Relaxed structures: CoPtNiAl3

Films of CoPtNiAl3 with (110) faces were cut to different thicknesses. Each has the bulk's composition, and bare surfaces. Indices refer to the conventional cell of the ordered crystal (C2/m). The in-plane lattice was held at the bulk's, and all atoms relaxed.

The (110) surface of CoPtNiAl3 (C2/m), 4.9 Å film, spin-polarized, relaxed in PBE:
12
Lattice="6.4625 -0.0038 0 -1.3433 4.9602 0 0 0 17.0245" pbc="T T F"
Al 3.846 2.071 6.69
Ni 3.33 4.528 6.862
Al 0.089 1.056 7.213
Pt -0.639 3.46 7.345
Al 2.593 0.061 7.923
Co 1.927 2.547 8.083
Co 4.533 1.373 8.941
Al 3.867 3.859 9.101
Pt 0.637 0.464 9.68
Al -0.091 2.868 9.811
Ni 1.786 4.353 10.162
Al 2.614 1.849 10.335

The (110) surface of CoPtNiAl3 (C2/m), 9.7 Å film, spin-polarized, relaxed in PBE:
24
Lattice="6.4625 -0.0038 0 -1.3433 4.9602 0 0 0 21.875" pbc="T T F"
Al 3.814 2.079 6.699
Ni 3.345 4.571 6.811
Al 0.109 1.081 7.162
Pt -0.645 3.495 7.314
Al 2.663 0.007 8.012
Co 1.937 2.479 8.196
Co 4.518 1.401 8.986
Al 3.818 3.89 8.997
Pt 0.64 0.478 9.74
Al -0.027 2.939 9.678
Al 2.689 1.958 10.51
Ni 1.863 4.412 10.497
Al 5.112 0.926 11.365
Ni 4.595 3.432 11.378
Pt 0.699 2.41 12.135
Al 0.022 4.909 12.197
Co 3.283 1.483 12.889
Al 2.64 3.954 12.877
Co 5.864 0.405 13.679
Al 5.139 2.877 13.863
Pt 0.64 4.353 14.561
Al 1.23 1.807 14.713
Ni 3.113 3.273 15.064
Al 3.987 0.805 15.176

The (110) surface of CoPtNiAl3 (C2/m), 14.6 Å film, spin-polarized, relaxed in PBE:
36
Lattice="6.4625 -0.0038 0 -1.3433 4.9602 0 0 0 26.7255" pbc="T T F"
Al 3.816 2.132 6.72
Ni 3.344 4.62 6.83
Al 0.109 1.131 7.161
Pt -0.64 3.547 7.313
Al 2.667 0.05 8.041
Co 1.934 2.527 8.214
Co 4.528 1.439 8.999
Al 3.817 3.92 9.01
Pt 0.638 0.506 9.729
Al -0.026 2.971 9.678
Al 2.695 1.966 10.524
Ni 1.879 4.437 10.534
Al 5.12 0.921 11.384
Ni 4.594 3.414 11.363
Pt 0.706 2.431 12.133
Al -0.006 4.914 12.164
Al 2.69 3.93 12.945
Co 3.271 1.41 12.955
Co 5.871 0.437 13.771
Al 5.109 2.877 13.78
Al 1.343 1.897 14.561
Pt 0.63 4.381 14.592
Al 4.022 0.926 15.342
Ni 3.204 3.394 15.363
Ni -0.543 2.375 16.191
Al 5.104 4.842 16.202
Pt 2.042 1.346 16.996
Al 1.363 3.84 17.048
Co 4.614 0.409 17.727
Al 3.982 2.888 17.716
Co -0.597 4.285 18.512
Al 0.012 1.801 18.685
Pt 1.977 3.265 19.413
Al 2.571 0.721 19.564
Ni 4.454 2.188 19.895
Al 3.983 4.676 20.005
